Relaxed structures: CdMgZn2Se4

Biaxial strain was applied to CdMgZn2Se4 in the (110) plane. Positive strain is tensile. The atoms and the rest of the lattice relaxed, so that the only stress is the imposed one.

CdMgZn2Se4 (P-42m), +0.8% biaxial strain in the (110) plane, relaxed in PBE (VASP):
{"group": "Cmm2", "cell": {"a": 8.278, "b": 8.397, "c": 6.016}, "sites": [["Cd", "2a", 0, 0, 0.0015], ["Mg", "2b", 0, 0.5, 0.0011], ["Se", "4d", 0.2443, 0.5, 0.7313], ["Se", "4e", 0, 0.2556, 0.2664], ["Zn", "4c", 0.25, 0.25, 0.501]]}

CdMgZn2Se4 (P-42m), +1.6% biaxial strain in the (110) plane, relaxed in PBE (VASP):
{"group": "Cmm2", "cell": {"a": 8.229, "b": 8.464, "c": 6.063}, "sites": [["Cd", "2a", 0, 0, 0.0028], ["Mg", "2b", 0, 0.5, 0.002], ["Se", "4d", 0.2444, 0.5, 0.7303], ["Se", "4e", 0, 0.2555, 0.2653], ["Zn", "4c", 0.25, 0.25, 0.5019]]}

CdMgZn2Se4 (P-42m), +2.4% biaxial strain in the (110) plane, relaxed in PBE (VASP):
{"group": "Cmm2", "cell": {"a": 8.182, "b": 8.531, "c": 6.111}, "sites": [["Cd", "2a", 0, 0, 0.0041], ["Mg", "2b", 0, 0.5, 0.0027], ["Se", "4d", 0.2444, 0.5, 0.7295], ["Se", "4e", 0, 0.2555, 0.2643], ["Zn", "4c", 0.25, 0.25, 0.5027]]}

CdMgZn2Se4 (P-42m), +2.4% biaxial strain in the (110) plane, other dimensions held, relaxed in PBE (VASP):
{"group": "Cmm2", "cell": {"a": 8.331, "b": 8.531, "c": 6.111}, "sites": [["Cd", "2a", 0, 0, 0.0021], ["Mg", "2b", 0, 0.5, 0.0016], ["Se", "4d", 0.2446, 0.5, 0.731], ["Se", "4e", 0, 0.2553, 0.2658], ["Zn", "4c", 0.25, 0.25, 0.5014]]}
